Relaxed structures: HfZr3O8

In HfZr3O8, every O atom was replaced by S or Se. Each began in the structure of HfZr3O8, and the atoms and the lattice relaxed within its symmetry.

HfZr3O8 (Pmmm), unstable to distortion according to a learned potential, relaxed in PBE (VASP):
{"group": "Pmmm", "cell": {"a": 3.611, "b": 5.107, "c": 7.222}, "sites": [["Hf", "1h", 0.5, 0.5, 0.5], ["O", "2m", 0, 0.2497, 0], ["O", "2n", 0, 0.2524, 0.5], ["O", "4v", 0.5, 0.2511, 0.2518], ["Zr", "1f", 0.5, 0.5, 0], ["Zr", "2q", 0, 0, 0.251]]}

HfZr3Se8 (Pmmm), unstable to distortion according to a learned potential, relaxed in PBE (VASP):
{"group": "Pmmm", "cell": {"a": 4.938, "b": 6.653, "c": 8.631}, "sites": [["Hf", "1h", 0.5, 0.5, 0.5], ["Se", "2m", 0, 0.2669, 0], ["Se", "2n", 0, 0.2695, 0.5], ["Se", "4v", 0.5, 0.2342, 0.2524], ["Zr", "1f", 0.5, 0.5, 0], ["Zr", "2q", 0, 0, 0.2507]]}
